Tetragonal AuAsO2 from first principles

This crystal was derived from AuBiO2 (P4mm; itself made from SnO by substitution) by replacing Bi by As.

PBE: plane-wave DFT (our DFT code), gave the structure

Computing times, on virtual CPUs of a shared Intel Xeon (Granite Rapids) server
Method | k-points | One run
PBE (our DFT code) | 9×9×9 | 32 s on 1 CPU
r2SCAN (VASP) | 9×9×9 | not given
One run is the wall time to compute the 4-atom cell from scratch, at fixed geometry with those k-points, plus any analysis of its bands, orbitals and charges, which differs between methods.

The cell's proportions changed by 37% as it relaxed. A machine-learned potential finds that this structure, once disturbed, distorts and gains at least 493 meV per atom. The density of states is a broadened average over interpolated bands, and can be 20% or more from the value at the Fermi level itself. The orbitals' densities at the program's own Fermi level add up to more than the PBE density of states. Two such values in three are over 10% too low, and some by half. The Fermi velocity is from interpolated bands, which at times puts it 10 to 20% too low. A review of the runs doubts the density of states, as the average over energy may be far from the value at the Fermi level itself, and can even change the other way.

Formation energy (eV/atom): PBE gives −0.092
Volume per atom (Å³): PBE gives 14.44
Density of states at E_F (states/eV per atom): PBE gives 0.22
Highest phonon at Γ (cm⁻¹): PBE gives 413
Mean Fermi velocity (10⁵ m/s): PBE gives 2.9

It has no band gap in PBE, and the states at the Fermi level are mainly O p. The machine-learned potential SevenNet-l3i5 has no result, as it relaxes the crystal to another structure.

At 0 K, PBE finds it unstable, with imaginary vibration at the zone centre (down to 35i cm⁻¹).

The crystal is tetragonal, P4mm (No. 99), with a = 3.549 Å, c = 4.585 Å. Its sites are O 2c (0, 1/2, 0.044); Au 1b (1/2, 1/2, 0.681); As 1a (0, 0, 0.230).